NbWVSi6 (I4mm)

NbWVSi6 was built from NbWMoSi6 (I4mm; itself made from WSi2 by substitution) by replacing Mo by V.

The geometry is from PBE (VASP, 500 eV cutoff) under symmetry constraints. Values from the machine-learned potential PET-OMat-S follow a separate relaxation.

Computing times, on virtual CPUs of a shared server
Method | k-points | One run
PBE (VASP) | 10×10×10 | 1.9 min on 2 CPUs
PET-OMat-S | n/a | under 1 s on 1 CPU
One run is the wall time to compute the 9-atom cell from scratch, at fixed geometry with those k-points, plus any analysis of its bands, orbitals and charges, which differs between methods.

The density of states is a broadened average over interpolated bands, and can be 20% or more from the value at the Fermi level itself.

The crystal is tetragonal (I4mm). Its primitive cell in POSCAR format:
NbWVSi6
1.0
0 -3.2169 0
3.2169 0 0
-1.6084 -1.6084 11.9745
Si Nb V W
6 1 1 1
Direct
0.1086 0.8914 0.7829
0.22 0.78 0.5599
0.7757 0.2243 0.4487
0.8939 0.1061 0.2122
0.4485 0.5515 0.1031
0.5533 0.4467 0.8935
0.3338 0.6662 0.3324
0.0016 0.9984 0.9968
0.6647 0.3353 0.6706

At 0 K, PET-OMat-S finds no imaginary vibration in a supercell of 36 atoms.

Property | PBE | PET-OMat-S
Formation energy (eV/atom) | −0.406 | −0.387
Volume per atom (Å³) | 13.77 | 13.79
Bulk modulus (GPa) | n/a | 178
Density of states at E_F (states/eV per atom) | 0.29 | n/a

It has no band gap in PBE, and the states at the Fermi level are mainly V d, Nb d and W d.